Relaxed structures: Zr3Ti2NbN6

In Zr3Ti2NbN6, every Ti atom was replaced by V, Ru or Hf. Each began in the structure of Zr3Ti2NbN6, and the atoms and the lattice relaxed within its symmetry.

Zr3V2NbN6 (P3m1), relaxed in PBEsol:
{"group": "P3m1", "cell": {"a": 3.11, "c": 14.962}, "sites": [["N", "1a", 0, 0, 0.0903], ["N", "1a", 0, 0, 0.587], ["N", "1b", "1/3", "2/3", 0.238], ["N", "1b", "1/3", "2/3", 0.7652], ["N", "1c", "2/3", "1/3", 0.4042], ["N", "1c", "2/3", "1/3", 0.9143], ["Nb", "1a", 0, 0, 0.3214], ["V", "1a", 0, 0, 0.8388], ["V", "1c", "2/3", "1/3", 0.1663], ["Zr", "1b", "1/3", "2/3", 0.0017], ["Zr", "1b", "1/3", "2/3", 0.4957], ["Zr", "1c", "2/3", "1/3", 0.6771]]}

Zr3Ru2NbN6 (P3m1), relaxed in PBEsol:
{"group": "P3m1", "cell": {"a": 3.244, "c": 14.05}, "sites": [["N", "1a", 0, 0, 0.0897], ["N", "1a", 0, 0, 0.592], ["N", "1b", "1/3", "2/3", 0.234], ["N", "1b", "1/3", "2/3", 0.7702], ["N", "1c", "2/3", "1/3", 0.4011], ["N", "1c", "2/3", "1/3", 0.9154], ["Nb", "1a", 0, 0, 0.322], ["Ru", "1a", 0, 0, 0.8369], ["Ru", "1c", "2/3", "1/3", 0.1585], ["Zr", "1b", "1/3", "2/3", 0.0035], ["Zr", "1b", "1/3", "2/3", 0.4927], ["Zr", "1c", "2/3", "1/3", 0.684]]}

Zr3Hf2NbN6 (P3m1), relaxed in r2SCAN:
{"group": "P3m1", "cell": {"a": 3.204, "c": 15.764}, "sites": [["Hf", "1a", 0, 0, 0.8341], ["Hf", "1c", "2/3", "1/3", 0.1707], ["N", "1a", 0, 0, 0.0907], ["N", "1a", 0, 0, 0.5793], ["N", "1b", "1/3", "2/3", 0.2495], ["N", "1b", "1/3", "2/3", 0.7533], ["N", "1c", "2/3", "1/3", 0.4131], ["N", "1c", "2/3", "1/3", 0.9138], ["Nb", "1a", 0, 0, 0.3331], ["Zr", "1b", "1/3", "2/3", 0.0016], ["Zr", "1b", "1/3", "2/3", 0.4956], ["Zr", "1c", "2/3", "1/3", 0.6652]]}

Zr3Hf2NbN6 (P3m1), relaxed in PBEsol:
{"group": "P3m1", "cell": {"a": 3.183, "c": 15.649}, "sites": [["Hf", "1a", 0, 0, 0.8339], ["Hf", "1c", "2/3", "1/3", 0.1706], ["N", "1a", 0, 0, 0.0898], ["N", "1a", 0, 0, 0.5796], ["N", "1b", "1/3", "2/3", 0.251], ["N", "1b", "1/3", "2/3", 0.7525], ["N", "1c", "2/3", "1/3", 0.4121], ["N", "1c", "2/3", "1/3", 0.9148], ["Nb", "1a", 0, 0, 0.333], ["Zr", "1b", "1/3", "2/3", 0.0018], ["Zr", "1b", "1/3", "2/3", 0.4957], ["Zr", "1c", "2/3", "1/3", 0.6652]]}

Zr3Hf2NbN6 (P3m1), held on the lattice of Zr3Ti2NbN6, relaxed in r2SCAN:
{"group": "P3m1", "cell": {"a": 3.144, "c": 15.393}, "sites": [["Hf", "1a", 0, 0, 0.834], ["Hf", "1c", "2/3", "1/3", 0.1705], ["N", "1a", 0, 0, 0.0899], ["N", "1a", 0, 0, 0.5797], ["N", "1b", "1/3", "2/3", 0.2502], ["N", "1b", "1/3", "2/3", 0.7528], ["N", "1c", "2/3", "1/3", 0.4126], ["N", "1c", "2/3", "1/3", 0.9145], ["Nb", "1a", 0, 0, 0.3329], ["Zr", "1b", "1/3", "2/3", 0.0016], ["Zr", "1b", "1/3", "2/3", 0.4958], ["Zr", "1c", "2/3", "1/3", 0.6655]]}

Zr3Hf2NbN6 (P3m1), held on the lattice of Zr3Ti2NbN6, relaxed in PBEsol:
{"group": "P3m1", "cell": {"a": 3.12, "c": 15.291}, "sites": [["Hf", "1a", 0, 0, 0.8339], ["Hf", "1c", "2/3", "1/3", 0.1704], ["N", "1a", 0, 0, 0.0891], ["N", "1a", 0, 0, 0.58], ["N", "1b", "1/3", "2/3", 0.2513], ["N", "1b", "1/3", "2/3", 0.7522], ["N", "1c", "2/3", "1/3", 0.4119], ["N", "1c", "2/3", "1/3", 0.9153], ["Nb", "1a", 0, 0, 0.3329], ["Zr", "1b", "1/3", "2/3", 0.0017], ["Zr", "1b", "1/3", "2/3", 0.4959], ["Zr", "1c", "2/3", "1/3", 0.6654]]}
